Relaxed structures: Hf2WVO8

In Hf2WVO8, every Hf atom was replaced by Ti, Zr or Ru. Each began in the structure of Hf2WVO8, and the atoms and the lattice relaxed within its symmetry.

Hf2WVO8 (Cmmm), spin-polarized, relaxed in r2SCAN+rVV10 (our DFT code):
{"group": "Cmmm", "cell": {"a": 6.689, "b": 6.743, "c": 6.269}, "sites": [["Hf", "4l", 0, 0.5, 0.2556], ["O", "4g", 0.2056, 0.5, 0], ["O", "4h", 0.1974, 0.5, 0.5], ["O", "8n", 0, 0.1904, 0.2286], ["V", "2d", 0, 0, 0.5], ["W", "2a", 0, 0, 0]]}

Hf2WVO8 (Cmmm), spin-polarized, relaxed in WC (SIESTA):
{"group": "Cmmm", "cell": {"a": 6.661, "b": 6.728, "c": 6.262}, "sites": [["Hf", "4l", 0, 0.5, 0.2559], ["O", "4g", 0.2036, 0.5, 0], ["O", "4h", 0.1996, 0.5, 0.5], ["O", "8n", 0, 0.1898, 0.2349], ["V", "2d", 0, 0, 0.5], ["W", "2a", 0, 0, 0]]}

Ti2WVO8 (Cmmm), spin-polarized, not the ground state, relaxed in r2SCAN+rVV10 (our DFT code):
{"group": "Cmmm", "cell": {"a": 6.506, "b": 6.586, "c": 5.929}, "sites": [["O", "4g", 0.1999, 0.5, 0], ["O", "4h", 0.1937, 0.5, 0.5], ["O", "8n", 0, 0.1991, 0.2363], ["Ti", "4l", 0, 0.5, 0.2581], ["V", "2d", 0, 0, 0.5], ["W", "2a", 0, 0, 0]]}

Ti2WVO8 (Cmmm), spin-polarized, not the ground state, relaxed in WC (SIESTA):
{"group": "Cmmm", "cell": {"a": 6.506, "b": 6.612, "c": 5.881}, "sites": [["O", "4g", 0.1998, 0.5, 0], ["O", "4h", 0.1971, 0.5, 0.5], ["O", "8n", 0, 0.1995, 0.2415], ["Ti", "4l", 0, 0.5, 0.2579], ["V", "2d", 0, 0, 0.5], ["W", "2a", 0, 0, 0]]}

Zr2WVO8 (Cmmm), spin-polarized, relaxed in PBEsol (our DFT code):
{"group": "Cmmm", "cell": {"a": 6.682, "b": 6.771, "c": 6.269}, "sites": [["O", "4g", 0.206, 0.5, 0], ["O", "4h", 0.2013, 0.5, 0.5], ["O", "8n", 0, 0.1882, 0.2338], ["V", "2d", 0, 0, 0.5], ["W", "2a", 0, 0, 0], ["Zr", "4l", 0, 0.5, 0.2557]]}

Zr2WVO8 (Cmmm), spin-polarized, relaxed in r2SCAN+rVV10 (our DFT code):
{"group": "Cmmm", "cell": {"a": 6.701, "b": 6.776, "c": 6.317}, "sites": [["O", "4g", 0.2071, 0.5, 0], ["O", "4h", 0.198, 0.5, 0.5], ["O", "8n", 0, 0.1888, 0.2275], ["V", "2d", 0, 0, 0.5], ["W", "2a", 0, 0, 0], ["Zr", "4l", 0, 0.5, 0.2558]]}

Zr2WVO8 (Cmmm), spin-polarized, relaxed in WC (SIESTA):
{"group": "Cmmm", "cell": {"a": 6.673, "b": 6.756, "c": 6.32}, "sites": [["O", "4g", 0.2052, 0.5, 0], ["O", "4h", 0.2011, 0.5, 0.5], ["O", "8n", 0, 0.1877, 0.2342], ["V", "2d", 0, 0, 0.5], ["W", "2a", 0, 0, 0], ["Zr", "4l", 0, 0.5, 0.2559]]}

Ru2WVO8 (Cmmm), relaxed in PBEsol (our DFT code):
{"group": "Cmmm", "cell": {"a": 6.654, "b": 6.661, "c": 5.58}, "sites": [["O", "4g", 0.2076, 0.5, 0], ["O", "4h", 0.2203, 0.5, 0.5], ["O", "8n", 0, 0.2023, 0.251], ["Ru", "4l", 0, 0.5, 0.2638], ["V", "2d", 0, 0, 0.5], ["W", "2a", 0, 0, 0]]}

Ru2WVO8 (Cmmm), relaxed in r2SCAN+rVV10 (our DFT code):
{"group": "Cmmm", "cell": {"a": 6.635, "b": 6.655, "c": 5.634}, "sites": [["O", "4g", 0.207, 0.5, 0], ["O", "4h", 0.2214, 0.5, 0.5], ["O", "8n", 0, 0.1994, 0.2503], ["Ru", "4l", 0, 0.5, 0.2663], ["V", "2d", 0, 0, 0.5], ["W", "2a", 0, 0, 0]]}

Ru2WVO8 (Cmmm), relaxed in WC (SIESTA):
{"group": "Cmmm", "cell": {"a": 6.653, "b": 6.655, "c": 5.626}, "sites": [["O", "4i", 0, 0.2926, 0], ["O", "4j", 0, 0.2798, 0.5], ["O", "8o", 0.2016, 0, 0.2513], ["Ru", "4l", 0, 0.5, 0.2626], ["V", "2d", 0, 0, 0.5], ["W", "2a", 0, 0, 0]]}

Ru2WVO8 (Cmmm), held on the lattice of Hf2WVO8, spin-polarized, relaxed in r2SCAN (our DFT code):
{"group": "Cmmm", "cell": {"a": 6.709, "b": 6.764, "c": 6.281}, "sites": [["O", "4g", 0.2052, 0.5, 0], ["O", "4h", 0.1907, 0.5, 0.5], ["O", "8n", 0, 0.1915, 0.2302], ["Ru", "4l", 0, 0.5, 0.247], ["V", "2d", 0, 0, 0.5], ["W", "2a", 0, 0, 0]]}

Ru2WVO8 (Cmmm), held on the lattice of Hf2WVO8, spin-polarized, relaxed in PBEsol (our DFT code) (doubtful):
{"group": "Cmmm", "cell": {"a": 6.682, "b": 6.751, "c": 6.223}, "sites": [["O", "4g", 0.1986, 0.5, 0], ["O", "4h", 0.2076, 0.5, 0.5], ["O", "8n", 0, 0.192, 0.2369], ["Ru", "4l", 0, 0.5, 0.2592], ["V", "2d", 0, 0, 0.5], ["W", "2a", 0, 0, 0]]}

Ru2WVO8 (Cmmm), held on the lattice of Hf2WVO8, spin-polarized, relaxed in r2SCAN+rVV10 (our DFT code):
{"group": "Cmmm", "cell": {"a": 6.689, "b": 6.743, "c": 6.269}, "sites": [["O", "4g", 0.205, 0.5, 0], ["O", "4h", 0.1915, 0.5, 0.5], ["O", "8n", 0, 0.1919, 0.2306], ["Ru", "4l", 0, 0.5, 0.2471], ["V", "2d", 0, 0, 0.5], ["W", "2a", 0, 0, 0]]}
